Relaxed structures: ZrGeO4

In ZrGeO4, a fraction x of the Zr atoms was replaced by Hf. Every composition used one cell of 12 atoms with 2 of these sites, and the atoms and the lattice relaxed.

ZrGeO4 (I41/a), relaxed in optB88-vdW (SIESTA):
{"group": "I4_1/a", "origin": 2, "cell": {"a": 4.928, "c": 10.67}, "sites": [["Ge", "4a", 0, 0.25, 0.125], ["O", "16f", 0.1755, 0.4812, 0.7918], ["Zr", "4b", 0, 0.25, 0.625]]}

HfZrGe2O8 (I-4), relaxed in LDA (GPAW):
{"group": "I-4", "cell": {"a": 4.827, "c": 10.386}, "sites": [["Ge", "2a", 0, 0, 0], ["Ge", "2d", 0, 0.5, 0.75], ["Hf", "2c", 0, 0.5, 0.25], ["O", "8g", 0.1756, 0.7315, 0.0844], ["O", "8g", 0.177, 0.232, 0.6661], ["Zr", "2b", 0, 0, 0.5]]}

HfZrGe2O8 (I-4), relaxed in optB88-vdW (SIESTA):
{"group": "I-4", "cell": {"a": 4.917, "c": 10.632}, "sites": [["Ge", "2a", 0, 0, 0], ["Ge", "2d", 0, 0.5, 0.75], ["Hf", "2c", 0, 0.5, 0.25], ["O", "8g", 0.1746, 0.7301, 0.0838], ["O", "8g", 0.1773, 0.2303, 0.6673], ["Zr", "2b", 0, 0, 0.5]]}

HfGeO4 (I41/a), relaxed in PBEsol (VASP):
{"group": "I4_1/a", "origin": 2, "cell": {"a": 4.843, "c": 10.438}, "sites": [["Ge", "4a", 0, 0.25, 0.125], ["Hf", "4b", 0, 0.25, 0.625], ["O", "16f", 0.1748, 0.4807, 0.7919]]}
